Relaxed structures: PtNi4CuAl6

One point defect at a time was put into PtNi4CuAl6: Pt-on-Al antisite (next to 6 Al, 2 Cu and 6 Ni); Ni vacancy (site 1 of 4); Ni vacancy (site 2 of 4). The perfect cell has 24 atoms. Its lattice was held, and the atoms relaxed.

PtNi4CuAl6 (P4mm), relaxed in r2SCAN (VASP):
{"group": "P4mm", "cell": {"a": 4.116, "c": 8.77}, "sites": [["Al", "2c", 0, 0.5, 0.1605], ["Al", "2c", 0, 0.5, 0.5103], ["Al", "2c", 0, 0.5, 0.8291], ["Cu", "1a", 0, 0, 0.9955], ["Ni", "1a", 0, 0, 0.3379], ["Ni", "1a", 0, 0, 0.6668], ["Ni", "1b", 0.5, 0.5, 0.6714], ["Ni", "1b", 0.5, 0.5, 0.9945], ["Pt", "1b", 0.5, 0.5, 0.334]]}

PtNi4CuAl6 (P4mm), relaxed in PBEsol (VASP):
{"group": "P4mm", "cell": {"a": 4.114, "c": 8.772}, "sites": [["Al", "2c", 0, 0.5, 0.1607], ["Al", "2c", 0, 0.5, 0.5101], ["Al", "2c", 0, 0.5, 0.829], ["Cu", "1b", 0.5, 0.5, 0.9954], ["Ni", "1a", 0, 0, 0.6713], ["Ni", "1a", 0, 0, 0.9947], ["Ni", "1b", 0.5, 0.5, 0.3379], ["Ni", "1b", 0.5, 0.5, 0.667], ["Pt", "1a", 0, 0, 0.334]]}

A neutral Pt-on-Al antisite (next to 6 Al, 2 Cu and 6 Ni) in PtNi4CuAl6 (P4mm), 24-atom cell, relaxed in r2SCAN (VASP):
24
Lattice="-4.1158 4.1158 0 -4.1158 -4.1158 0 4.1158 0 8.7699" pbc="T T T"
Ni -6.174 -1.916 0.001
Cu -8.124 0 0.003
Cu -4.223 0 0.003
Ni -6.174 1.916 0.001
Al -2.058 0 1.307
Al -4.116 -2.058 1.418
Al -4.116 2.058 1.418
Al -6.174 0 1.475
Pt -2.058 -2.046 2.928
Ni -4.107 0 2.944
Ni -0.009 0 2.944
Pt -2.058 2.046 2.928
Al -2.058 0 4.445
Al 0 -2.058 4.458
Al 2.058 0 4.547
Al 0 2.058 4.458
Ni -2.058 -1.997 5.835
Ni -4.063 0 5.797
Ni -0.053 0 5.797
Ni -2.058 1.997 5.835
Al -2.058 0 7.232
Al 0 -2.058 7.276
Al 0 2.058 7.276
Pt 2.058 0 7.373

A neutral Pt-on-Al antisite (next to 6 Al, 2 Cu and 6 Ni) in PtNi4CuAl6 (P4mm), 24-atom cell, relaxed in PBEsol (VASP):
24
Lattice="-4.1144 4.1144 0 -4.1144 -4.1144 0 4.1144 0 8.7721" pbc="T T T"
Ni -6.172 -1.912 -0.001
Ni -6.172 1.912 -0.001
Al -2.057 0 1.299
Al -4.114 -2.057 1.419
Al -4.114 2.057 1.419
Al -6.172 0 1.481
Pt -2.057 -2.043 2.929
Ni -4.103 0 2.946
Ni -0.011 0 2.946
Pt -2.057 2.043 2.929
Al -2.057 0 4.447
Al 0 -2.057 4.458
Al 2.057 0 4.547
Al 0 2.057 4.458
Ni -2.057 -2.002 5.837
Ni -4.067 0 5.802
Ni -0.048 0 5.802
Ni -2.057 2.002 5.837
Al -2.057 0 7.229
Al 0 -2.057 7.279
Al 0 2.057 7.279
Pt 2.057 0 7.381
Cu -4.003 0 8.771
Cu -0.112 0 8.771

A neutral Ni vacancy (site 1 of 4) in PtNi4CuAl6 (P4mm), 24-atom cell, relaxed in r2SCAN (VASP):
{"group": "I4mm", "cell": {"a": 5.821, "c": 17.54}, "sites": [["Al", "8c", 0.2466, 0.2466, 0.9156], ["Al", "8c", 0.2473, 0.2473, 0.0794], ["Al", "8c", 0.2496, 0.2496, 0.2552], ["Cu", "4b", 0, 0.5, 0.498], ["Ni", "2a", 0, 0, 0.3364], ["Ni", "2a", 0, 0, 0.497], ["Ni", "2a", 0, 0, 0.834], ["Ni", "4b", 0, 0.5, 0.1677], ["Ni", "4b", 0, 0.5, 0.3349], ["Pt", "2a", 0, 0, 0.1668], ["Pt", "2a", 0, 0, 0.6666]]}

A neutral Ni vacancy (site 1 of 4) in PtNi4CuAl6 (P4mm), 24-atom cell, relaxed in PBEsol (VASP):
{"group": "I4mm", "cell": {"a": 5.819, "c": 17.544}, "sites": [["Al", "8c", 0.2462, 0.2462, 0.9157], ["Al", "8c", 0.2469, 0.2469, 0.0794], ["Al", "8c", 0.2497, 0.2497, 0.2551], ["Cu", "4b", 0, 0.5, 0.4979], ["Ni", "2a", 0, 0, 0.3365], ["Ni", "2a", 0, 0, 0.4972], ["Ni", "2a", 0, 0, 0.8337], ["Ni", "4b", 0, 0.5, 0.1675], ["Ni", "4b", 0, 0.5, 0.3351], ["Pt", "2a", 0, 0, 0.1672], ["Pt", "2a", 0, 0, 0.6664]]}

A neutral Ni vacancy (site 2 of 4) in PtNi4CuAl6 (P4mm), 24-atom cell, relaxed in r2SCAN (VASP):
{"group": "I4mm", "cell": {"a": 5.821, "c": 17.54}, "sites": [["Al", "8c", 0.2452, 0.2452, 0.2566], ["Al", "8c", 0.2461, 0.2461, 0.4134], ["Al", "8c", 0.2487, 0.2487, 0.0806], ["Cu", "2a", 0, 0, 0.5001], ["Cu", "2a", 0, 0, 0.9972], ["Ni", "2a", 0, 0, 0.1665], ["Ni", "2a", 0, 0, 0.6671], ["Ni", "2a", 0, 0, 0.8328], ["Ni", "4b", 0, 0.5, 0.3358], ["Ni", "4b", 0, 0.5, 0.496], ["Pt", "4b", 0, 0.5, 0.1683]]}

A neutral Ni vacancy (site 2 of 4) in PtNi4CuAl6 (P4mm), 24-atom cell, relaxed in PBEsol (VASP):
{"group": "I4mm", "cell": {"a": 5.819, "c": 17.544}, "sites": [["Al", "8c", 0.2452, 0.2452, 0.2566], ["Al", "8c", 0.2453, 0.2453, 0.4133], ["Al", "8c", 0.2486, 0.2486, 0.0807], ["Cu", "2a", 0, 0, 0.5005], ["Cu", "2a", 0, 0, 0.9966], ["Ni", "2a", 0, 0, 0.1665], ["Ni", "2a", 0, 0, 0.6672], ["Ni", "2a", 0, 0, 0.8333], ["Ni", "4b", 0, 0.5, 0.3357], ["Ni", "4b", 0, 0.5, 0.4959], ["Pt", "4b", 0, 0.5, 0.1685]]}
